Relaxed structures: Ba2HfRuO6

Biaxial strain was applied to Ba2HfRuO6 in the (001) plane. Positive strain is tensile. The atoms and the rest of the lattice relaxed, so that the only stress is the imposed one.

Ba2HfRuO6 (P4/mmm), spin-polarized, not the ground state, relaxed in PBEsol (GPAW) (doubtful):
{"group": "P4/mmm", "cell": {"a": 4.075, "c": 8.162}, "sites": [["Ba", "2h", 0.5, 0.5, 0.2583], ["Hf", "1a", 0, 0, 0], ["O", "2e", 0, 0.5, 0.5], ["O", "2f", 0, 0.5, 0], ["O", "2g", 0, 0, 0.2561], ["Ru", "1b", 0, 0, 0.5]]}

Ba2HfRuO6 (P4/mmm), -1.6% biaxial strain in the (001) plane, spin-polarized, not the ground state, relaxed in r2SCAN (VASP):
{"group": "P4/mmm", "cell": {"a": 4.028, "c": 8.276}, "sites": [["Ba", "2h", 0.5, 0.5, 0.2564], ["Hf", "1a", 0, 0, 0], ["O", "2e", 0, 0.5, 0.5], ["O", "2f", 0, 0.5, 0], ["O", "2g", 0, 0, 0.254], ["Ru", "1b", 0, 0, 0.5]]}

Ba2HfRuO6 (P4/mmm), -1.6% biaxial strain in the (001) plane, spin-polarized, not the ground state, relaxed in PBEsol (GPAW) (doubtful):
{"group": "P4/mmm", "cell": {"a": 4.01, "c": 8.236}, "sites": [["Ba", "2h", 0.5, 0.5, 0.2581], ["Hf", "1a", 0, 0, 0], ["O", "2e", 0, 0.5, 0.5], ["O", "2f", 0, 0.5, 0], ["O", "2g", 0, 0, 0.256], ["Ru", "1b", 0, 0, 0.5]]}

Ba2HfRuO6 (P4/mmm), -0.8% biaxial strain in the (001) plane, spin-polarized, not the ground state, relaxed in r2SCAN (VASP):
{"group": "P4/mmm", "cell": {"a": 4.061, "c": 8.233}, "sites": [["Ba", "2h", 0.5, 0.5, 0.2566], ["Hf", "1a", 0, 0, 0], ["O", "2e", 0, 0.5, 0.5], ["O", "2f", 0, 0.5, 0], ["O", "2g", 0, 0, 0.2541], ["Ru", "1b", 0, 0, 0.5]]}

Ba2HfRuO6 (P4/mmm), -0.8% biaxial strain in the (001) plane, spin-polarized, not the ground state, relaxed in PBEsol (GPAW) (doubtful):
{"group": "P4/mmm", "cell": {"a": 4.042, "c": 8.197}, "sites": [["Ba", "2h", 0.5, 0.5, 0.2583], ["Hf", "1a", 0, 0, 0], ["O", "2e", 0, 0.5, 0.5], ["O", "2f", 0, 0.5, 0], ["O", "2g", 0, 0, 0.2561], ["Ru", "1b", 0, 0, 0.5]]}

Ba2HfRuO6 (P4/mmm), +0.8% biaxial strain in the (001) plane, spin-polarized, not the ground state, relaxed in r2SCAN (VASP):
{"group": "P4/mmm", "cell": {"a": 4.127, "c": 8.131}, "sites": [["Ba", "2h", 0.5, 0.5, 0.2586], ["Hf", "1a", 0, 0, 0], ["O", "2e", 0, 0.5, 0.5], ["O", "2f", 0, 0.5, 0], ["O", "2g", 0, 0, 0.2554], ["Ru", "1b", 0, 0, 0.5]]}

Ba2HfRuO6 (P4/mmm), +0.8% biaxial strain in the (001) plane, spin-polarized, not the ground state, relaxed in PBEsol (GPAW) (doubtful):
{"group": "P4/mmm", "cell": {"a": 4.108, "c": 8.127}, "sites": [["Ba", "2h", 0.5, 0.5, 0.2584], ["Hf", "1a", 0, 0, 0], ["O", "2e", 0, 0.5, 0.5], ["O", "2f", 0, 0.5, 0], ["O", "2g", 0, 0, 0.2561], ["Ru", "1b", 0, 0, 0.5]]}

Ba2HfRuO6 (P4/mmm), +1.6% biaxial strain in the (001) plane, spin-polarized, not the ground state, relaxed in r2SCAN (VASP):
{"group": "P4/mmm", "cell": {"a": 4.159, "c": 8.092}, "sites": [["Ba", "2h", 0.5, 0.5, 0.259], ["Hf", "1a", 0, 0, 0], ["O", "2e", 0, 0.5, 0.5], ["O", "2f", 0, 0.5, 0], ["O", "2g", 0, 0, 0.2556], ["Ru", "1b", 0, 0, 0.5]]}

Ba2HfRuO6 (P4/mmm), +1.6% biaxial strain in the (001) plane, spin-polarized, not the ground state, relaxed in PBEsol (GPAW):
{"group": "P4/mmm", "cell": {"a": 4.14, "c": 8.084}, "sites": [["Ba", "2h", 0.5, 0.5, 0.2591], ["Hf", "1a", 0, 0, 0], ["O", "2e", 0, 0.5, 0.5], ["O", "2f", 0, 0.5, 0], ["O", "2g", 0, 0, 0.2567], ["Ru", "1b", 0, 0, 0.5]]}

Ba2HfRuO6 (P4/mmm), +1.6% biaxial strain in the (001) plane, other dimensions held, spin-polarized, not the ground state, relaxed in r2SCAN (VASP):
{"group": "P4/mmm", "cell": {"a": 4.159, "c": 8.185}, "sites": [["Ba", "2h", 0.5, 0.5, 0.2591], ["Hf", "1a", 0, 0, 0], ["O", "2e", 0, 0.5, 0.5], ["O", "2f", 0, 0.5, 0], ["O", "2g", 0, 0, 0.2555], ["Ru", "1b", 0, 0, 0.5]]}

Ba2HfRuO6 (P4/mmm), +1.6% biaxial strain in the (001) plane, other dimensions held, spin-polarized, not the ground state, relaxed in PBEsol (GPAW) (doubtful):
{"group": "P4/mmm", "cell": {"a": 4.14, "c": 8.162}, "sites": [["Ba", "2h", 0.5, 0.5, 0.259], ["Hf", "1a", 0, 0, 0], ["O", "2e", 0, 0.5, 0.5], ["O", "2f", 0, 0.5, 0], ["O", "2g", 0, 0, 0.2564], ["Ru", "1b", 0, 0, 0.5]]}
